Computed properties of ZrTiV2S8 (C2/m)

ZrTiV2S8 was derived from HfVS4 (P2/m; itself made from HfS2 by substitution) by replacing Hf by Ti, then replacing 50% of the Ti by Zr in an ordered pattern.

Structure relaxed by r2SCAN+D3(BJ) in our DFT code. Relaxed separately: the hybrid HSE06+D3(BJ) (our DFT code) and rVV10 (our DFT code).

Computing times, on virtual CPUs of a shared AMD EPYC server
Method | k-points | One run
r2SCAN+D3(BJ) (our DFT code) | 6×6×6 | 1.8 min on 2 CPUs
rVV10 (our DFT code) | 6×6×6 | 77 s on 2 CPUs
OFR2 (VASP) | 6×6×6 | not given
r2SCAN (VASP) | 6×6×6 | not given
HSE06+D3(BJ) (our DFT code) | 6×6×6 | 2.4 min on 12 CPUs
PBEsol+DMFT (w2dynamics) | 6×6×6 | not given
One run is the wall time to compute the 12-atom cell from scratch, at fixed geometry with those k-points, plus any analysis of its bands, orbitals and charges, which differs between methods. DMFT's k-points and times are for primitive cells, which can have fewer atoms, and one run covers its bands and all the iterations of its loop.

r2SCAN+D3(BJ) tends to overstate a metal's moments. The formation energy's elemental references include the S8 molecule. HSE06+D3(BJ) (our DFT code): In tests on layered crystals, this functional made a layer's own lattice about 1% too small, and put the layers about 3% too close. HSE06+D3(BJ) tends to make a metal's bands too wide and its moments too large, so a GGA is often nearer to measurement. Bulk ZrTiV2S8 was computed with parallel spins. At its relaxed geometry under rVV10, the lower of two antiparallel starts ends about 25 meV per magnetic atom higher, and no other order was tried.

Property | Method and value
Formation energy (eV/atom) | r2SCAN+D3(BJ) gives −1.362, HSE06+D3(BJ) gives −1.381, rVV10 gives −1.225
Spin moment per atom (μB) | r2SCAN+D3(BJ) gives 0.17, HSE06+D3(BJ) gives 0.17, rVV10 gives 0.17
Volume per atom (Å³) | r2SCAN+D3(BJ) gives 19.09, HSE06+D3(BJ) gives 18.22, rVV10 gives 19.54
Bulk modulus (GPa) | rVV10 gives 43

It has no band gap in r2SCAN+D3(BJ), and the states at the Fermi level are mainly V d and S p. It has none in HSE06+D3(BJ) either. Dynamical mean-field theory (PBEsol+DMFT in w2dynamics; U = 3.7 eV and J = 0.57 eV on Ti d; U = 4.9 eV and J = 0.64 eV on V d; a static U of 3 eV on S p) describes the paramagnet at 600 K. Such results depend on U and J, and some true Mott insulators stay metals. The paramagnet is a Fermi liquid. It has a mass enhancement of 1.6 and unscreened d moments of up to 0.8 μB.

At 0 K, r2SCAN+D3(BJ) finds it unstable, with imaginary vibration at the zone centre (down to 51i cm⁻¹).

data_ZrTiV2S8
_symmetry_space_group_name_H-M 'C2/m'
_symmetry_Int_Tables_number 12
_cell_length_a 11.424
_cell_length_b 6.799
_cell_length_c 8.196
_cell_angle_alpha 90
_cell_angle_beta 133.97
_cell_angle_gamma 90
loop_
_atom_site_label
_atom_site_fract_x
_atom_site_fract_y
_atom_site_fract_z
S1 0.2099 0 0.6614
S2 0.3003 0 0.3518
S3 0.4611 0.2396 0.1762
V1 0.25 0.25 0.5
Zr1 0 0 0
Ti1 0 0.5 0